Magnetic moments of LiVOF3 (P21)

The starting structure is Materials Project mp-765230.

Method
VASP relaxed the atoms and the lattice in PBE+U, with PBE PAW potentials (Li_sv, O, F, V_pv), a 520 eV cutoff, Gaussian smearing of 0.05 eV, U = 3.25 eV on V d and 5×4×4 k-points along the computed cell's own vectors. r2SCAN was run once at that geometry, with no U, from the same starting spins. The spins are collinear and spin–orbit coupling is left out, so no moment has an orbital part. An atom's moment is the part within a sphere round it, so the atoms' moments needn't add up to the cell's. In a test, such moments on V to Ni lay typically 0.2 to 0.4 μB from measured ordered moments. In a test, a search of spin orders like the one below ended with antiparallel spins for three in four known antiferromagnets, and with parallel ones for seven in eight ferromagnets.

Computing times, on virtual CPUs of a shared Intel Xeon server
Method | k-points | Work | Runs | Total CPU time
PBE+U (VASP) | 5×4×4 | 1 cell of 12 atoms, relaxed | 7 | 2.2 h
r2SCAN (VASP) | 5×4×4 | 1 cell of 12 atoms, fixed geometry | 1 | 41 min
A total includes any relaxation, mostly from another method's geometry, and further runs for band edges, spin states, other properties or references, whose cells and meshes can differ.

The PBE+U formation energy is against the pure elements, each relaxed by the same method but with no U on V. It includes the fitted corrections of Wang et al. (2021) that the Materials Project uses: −0.687 eV for each O, −0.462 eV for each F and −1.700 eV for each V. In a test on known compounds, such values lay typically 0.05 eV per atom from measured enthalpies, and over 0.18 in one case of ten. It doesn't show whether the crystal is stable against other compounds.

Structure
The crystal is monoclinic, P21 (No. 4), with a = 5.391 Å, b = 5.303 Å, c = 5.827 Å, β = 116.1°. These and the sites are of the conventional cell, and the computed one has 12 atoms.

Element | Site | Position | Spin moment in PBE+U (μB) | Spin moment in r2SCAN (μB)
Li | 2a | 0.2524, 0.2663, 0.4685 | 0.00 | 0.00
O | 2a | 0.5470, 0.2945, 0.0289 | −0.12 | −0.16
F | 2a | 0.0688, 0.4576, 0.6399 | 0.01 | 0.02
F | 2a | 0.0683, 0.2442, 0.0703 | 0.00 | 0.00
F | 2a | 0.5822, 0.0616, 0.6351 | 0.01 | 0.02
V | 2a | 0.7298, 0.0445, 0.0067 | 1.08 | 1.09

Results
Net spin moment of the 12-atom cell: PBE+U gives 2.00 μB, r2SCAN gives 2.00 μB
Formation energy: PBE+U gives −2.998 eV/atom
Volume: PBE+U gives 12.47 Å³ per atom

In PBE+U the state given has parallel spins, and a gap at the computed k-points. Its spins started with sizes of 3 μB on V. The crystal was first relaxed from a start with parallel spins, and two other patterns of signs were then tried at that geometry. The first state is the one given. The nearest other had antiparallel spins that cancel, and lay within 1 meV per atom of V of it, above or below. So small a difference leaves the true order open. The relaxation kept the symmetry of the atoms and their starting spins. Any distortions of under 0.02 Å were then averaged out.